Monoclinic Hf2WPtSi4 from first principles

This crystal was modelled from Ti2WPtSi4 (Pm; itself made from TiSi by substitution) by replacing Ti by Hf.

We optimised the atoms and lattice with plane-wave PBE in VASP, keeping the symmetry. For comparison we relaxed it with the machine-learned potential PET-OMat-S.

Computing times, on virtual CPUs of a shared server
Method | k-points | One run
PBE (VASP) | 8×10×6 | 3.2 min on 2 CPUs
PET-OMat-S | n/a | under 1 s on 1 CPU
One run is the wall time to compute the 8-atom cell from scratch, at fixed geometry with those k-points, plus any analysis of its bands, orbitals and charges, which differs between methods.

A machine-learned potential finds that this structure, once disturbed, distorts and gains at least 6 meV per atom. The density of states is a broadened average over interpolated bands, and can be 20% or more from the value at the Fermi level itself.

Property | PBE | PET-OMat-S
Formation energy (eV/atom) | −0.456 | −0.464
Volume per atom (Å³) | 16.36 | 16.29
Bulk modulus (GPa) | n/a | 159
Density of states at E_F (states/eV per atom) | 0.37 | n/a

It has no band gap in PBE, and the states at the Fermi level are mainly Hf d and W d.

At 0 K, PET-OMat-S finds it unstable, with imaginary vibration in a supercell of 32 atoms (down to 41i cm⁻¹).

The crystal is monoclinic, Pm (No. 6), with a = 5.201 Å, b = 3.701 Å, c = 6.923 Å, β = 100.8°. Its sites are Si 1b (0.853, 1/2, 0.516), 1a (0.320, 0, 0.495), 1a (0.310, 0, 0.964), 1b (0.638, 1/2, 0.027); Hf 1a (0.795, 0, 0.793), 1b (0.140, 1/2, 0.199); W 1a (0.661, 0, 0.281); Pt 1b (0.283, 1/2, 0.725).